Relaxed structures: SrS

Films of SrS with (110) faces were cut to different thicknesses. Each has the bulk's composition, and bare surfaces. The in-plane lattice was held at the bulk's, and all atoms relaxed.

The (110) surface of SrS (Fm-3m), 6.4 Å film, relaxed in PBE (GPAW):
6
Lattice="4.2852 0 0 0 6.0602 0 0 0 17.288" pbc="T T F"
S 2.143 0 6.537
Sr 2.143 3.03 6.635
Sr 0 0 8.644
S 0 3.03 8.644
Sr 2.143 3.03 10.653
S 2.143 0 10.751

The (110) surface of SrS (Fm-3m), 8.6 Å film, relaxed in PBE (GPAW):
8
Lattice="4.2852 0 0 0 6.0602 0 0 0 19.432" pbc="T T F"
S 2.143 0 6.541
Sr 2.143 3.03 6.681
Sr 0 0 8.512
S 0 3.03 8.602
S 2.143 0 10.83
Sr 2.143 3.03 10.92
Sr 0 0 12.751
S 0 3.03 12.891

The (110) surface of SrS (Fm-3m), 10.7 Å film, relaxed in PBE (GPAW):
10
Lattice="4.2852 0 0 0 6.0602 0 0 0 21.576" pbc="T T F"
S 2.143 0 6.539
Sr 2.143 3.03 6.658
Sr 0 0 8.564
S 0 3.03 8.612
S 2.143 0 10.788
Sr 2.143 3.03 10.788
Sr 0 0 13.012
S 0 3.03 12.964
Sr 2.143 3.03 14.918
S 2.143 0 15.037

The (110) surface of SrS (Fm-3m), 12.9 Å film, relaxed in PBE (GPAW):
12
Lattice="4.2852 0 0 0 6.0602 0 0 0 23.72" pbc="T T F"
S 2.143 0 6.538
Sr 2.143 3.03 6.666
Sr 0 0 8.539
S 0 3.03 8.606
S 2.143 0 10.8
Sr 2.143 3.03 10.839
Sr 0 0 12.881
S 0 3.03 12.92
S 2.143 0 15.114
Sr 2.143 3.03 15.181
Sr 0 0 17.054
S 0 3.03 17.182
